Orthorhombic Sn8As6SeS from first principles

Sn8As6SeS was built from Sn4As3S (Amm2) by replacing 50% of the S by Se in an ordered pattern.

How was it computed?
Structure relaxed by r2SCAN in our DFT code. Relaxed separately: PBEsol (our DFT code).

Computing times, on virtual CPUs of a shared AMD EPYC server
Method | k-points | One run
r2SCAN (our DFT code) | 6×6×6 | 2.9 min on 2 CPUs
r2SCAN (VASP) | 6×6×6 | not given
PBEsol (our DFT code) | 6×6×6 | 1.7 min on 2 CPUs
HSE06 (our DFT code) | 6×6×6 | 2.3 min on 16 CPUs
One run is the wall time to compute the 16-atom cell from scratch, at fixed geometry with those k-points, plus any analysis of its bands, orbitals and charges, which differs between methods.

The formation energy's elemental references include the S8 molecule. The density of states is a broadened average over interpolated bands, and can be 20% or more from the value at the Fermi level itself. The k-mesh alone can make changes of about 3% in the density of states, so its trend here is hardly resolved.

What does the calculation predict?
Property | Method and value
Formation energy (eV/atom) | r2SCAN gives −0.123, PBEsol gives −0.168
Volume per atom (Å³) | r2SCAN gives 24.17, PBEsol gives 23.62
Bulk modulus (GPa) | PBEsol gives 69
Density of states within 0.4 eV of E_F (states/eV per atom) | r2SCAN gives 0.41, PBEsol gives 0.44

It has no band gap in r2SCAN, and the states at the Fermi level are mainly As p, Sn p and Sn s. It has none in HSE06 either. The machine-learned potential SevenNet-0 disagrees on the bulk modulus, giving 48 GPa.

What is known of its stability?
At 0 K, the machine-learned potential SevenNet-0 finds it unstable, with imaginary vibration at the zone centre (down to 41i cm⁻¹).

Where are the atoms?
The crystal is orthorhombic (Immm). Its primitive cell in POSCAR format:
Sn8As6SeS
1.0
0 8.166 0
8.1557 0 0
-4.0779 4.083 -5.8063
Se S As Sn
1 1 6 8
Direct
0.2653 0.7347 0.4694
0.2653 0.2347 0.4694
0.7653 0.2347 0.4694
0.7653 0.7347 0.4694
0.7653 0.7347 0.9694
0.7653 0.2347 0.9694
0.2653 0.7347 0.9694
0.2653 0.2347 0.9694
0.0097 0.9903 0.9806
0.0117 0.4883 0.9767
0.5209 0.4791 0.9582
0.5189 0.9811 0.9622
0.5209 0.9874 0.4694
0.5209 0.482 0.4694
0.0096 0.9874 0.4694
0.0096 0.482 0.4694